Relaxed structures: TaNO

Biaxial strain was applied to TaNO in the (001) plane. Positive strain is tensile. The atoms and the rest of the lattice relaxed, so that the only stress is the imposed one.

TaNO (C2/m), relaxed in r2SCAN+D3(BJ) (our DFT code):
{"group": "C2/m", "cell": {"a": 13.037, "b": 3.85, "c": 6.712, "beta": 107.7}, "sites": [["N", "4i", 0.0543, 0, 0.8632], ["N", "4i", 0.2413, 0.5, 0.8522], ["O", "4i", 0.1354, 0.5, 0.2112], ["O", "4i", 0.1399, 0, 0.5063], ["Ta", "4i", 0.1023, 0, 0.2076], ["Ta", "4i", 0.1886, 0, 0.8046]]}

TaNO (C2/m), relaxed in AM05 (SIESTA):
{"group": "C2/m", "cell": {"a": 13.066, "b": 3.859, "c": 6.692, "beta": 107.67}, "sites": [["N", "4i", 0.054, 0, 0.8622], ["N", "4i", 0.2412, 0.5, 0.8525], ["O", "4i", 0.1345, 0.5, 0.2085], ["O", "4i", 0.1411, 0, 0.5062], ["Ta", "4i", 0.1026, 0, 0.2057], ["Ta", "4i", 0.1889, 0, 0.8055]]}

TaNO (C2/m), -0.8% biaxial strain in the (001) plane, relaxed in AM05 (SIESTA):
{"group": "C2/m", "cell": {"a": 12.962, "b": 3.827, "c": 6.718, "beta": 107.49}, "sites": [["N", "4i", 0.0542, 0, 0.8648], ["N", "4i", 0.2412, 0.5, 0.8532], ["O", "4i", 0.1359, 0.5, 0.2118], ["O", "4i", 0.1389, 0, 0.5062], ["Ta", "4i", 0.1027, 0, 0.2071], ["Ta", "4i", 0.1884, 0, 0.8037]]}

TaNO (C2/m), -1.6% biaxial strain in the (001) plane, relaxed in AM05 (SIESTA):
{"group": "C2/m", "cell": {"a": 12.858, "b": 3.797, "c": 6.748, "beta": 107.29}, "sites": [["N", "4i", 0.0545, 0, 0.8679], ["N", "4i", 0.2412, 0.5, 0.8539], ["O", "4i", 0.1365, 0, 0.5063], ["O", "4i", 0.1375, 0.5, 0.2162], ["Ta", "4i", 0.1028, 0, 0.2086], ["Ta", "4i", 0.1878, 0, 0.8016]]}

TaNO (C2/m), -2.4% biaxial strain in the (001) plane, relaxed in r2SCAN (our DFT code):
{"group": "C2/m", "cell": {"a": 12.749, "b": 3.764, "c": 6.808, "beta": 107.13}, "sites": [["N", "4i", 0.0551, 0, 0.8718], ["N", "4i", 0.2414, 0.5, 0.8535], ["O", "4i", 0.133, 0, 0.5067], ["O", "4i", 0.1392, 0.5, 0.2231], ["Ta", "4i", 0.1024, 0, 0.2121], ["Ta", "4i", 0.1869, 0, 0.7987]]}

TaNO (C2/m), -2.4% biaxial strain in the (001) plane, relaxed in PBEsol (our DFT code):
{"group": "C2/m", "cell": {"a": 12.73, "b": 3.768, "c": 6.782, "beta": 107.1}, "sites": [["N", "4i", 0.0551, 0, 0.8716], ["N", "4i", 0.2412, 0.5, 0.8547], ["O", "4i", 0.1338, 0, 0.5064], ["O", "4i", 0.1393, 0.5, 0.2225], ["Ta", "4i", 0.1029, 0, 0.2102], ["Ta", "4i", 0.1876, 0, 0.7993]]}

TaNO (C2/m), -2.4% biaxial strain in the (001) plane, relaxed in r2SCAN+D3(BJ) (our DFT code):
{"group": "C2/m", "cell": {"a": 12.724, "b": 3.758, "c": 6.798, "beta": 107.18}, "sites": [["N", "4i", 0.0552, 0, 0.8724], ["N", "4i", 0.2412, 0.5, 0.8533], ["O", "4i", 0.132, 0, 0.5066], ["O", "4i", 0.1397, 0.5, 0.2245], ["Ta", "4i", 0.1025, 0, 0.2119], ["Ta", "4i", 0.1867, 0, 0.7983]]}

TaNO (C2/m), -2.4% biaxial strain in the (001) plane, relaxed in AM05 (SIESTA):
{"group": "C2/m", "cell": {"a": 12.753, "b": 3.766, "c": 6.781, "beta": 107.12}, "sites": [["N", "4i", 0.0548, 0, 0.8715], ["N", "4i", 0.2412, 0.5, 0.8546], ["O", "4i", 0.1335, 0, 0.5062], ["O", "4i", 0.1393, 0.5, 0.2219], ["Ta", "4i", 0.103, 0, 0.2101], ["Ta", "4i", 0.1871, 0, 0.799]]}

TaNO (C2/m), -2.4% biaxial strain in the (001) plane, other dimensions held, relaxed in r2SCAN (our DFT code):
{"group": "C2/m", "cell": {"a": 12.749, "b": 3.764, "c": 6.708, "beta": 107.28}, "sites": [["N", "4i", 0.0552, 0, 0.8701], ["N", "4i", 0.2409, 0.5, 0.8524], ["O", "4i", 0.1322, 0, 0.5059], ["O", "4i", 0.1391, 0.5, 0.2223], ["Ta", "4i", 0.1021, 0, 0.209], ["Ta", "4i", 0.1878, 0, 0.7997]]}

TaNO (C2/m), -2.4% biaxial strain in the (001) plane, other dimensions held, relaxed in PBEsol (our DFT code):
{"group": "C2/m", "cell": {"a": 12.73, "b": 3.768, "c": 6.678, "beta": 107.25}, "sites": [["N", "4i", 0.0551, 0, 0.8692], ["N", "4i", 0.2407, 0.5, 0.8532], ["O", "4i", 0.1331, 0, 0.5054], ["O", "4i", 0.1391, 0.5, 0.2212], ["Ta", "4i", 0.1025, 0, 0.207], ["Ta", "4i", 0.1886, 0, 0.8002]]}

TaNO (C2/m), -2.4% biaxial strain in the (001) plane, other dimensions held, relaxed in AM05 (SIESTA):
{"group": "C2/m", "cell": {"a": 12.753, "b": 3.766, "c": 6.678, "beta": 107.28}, "sites": [["N", "4i", 0.0548, 0, 0.869], ["N", "4i", 0.2407, 0.5, 0.8531], ["O", "4i", 0.133, 0, 0.5053], ["O", "4i", 0.139, 0.5, 0.2202], ["Ta", "4i", 0.1026, 0, 0.2069], ["Ta", "4i", 0.1881, 0, 0.8002]]}
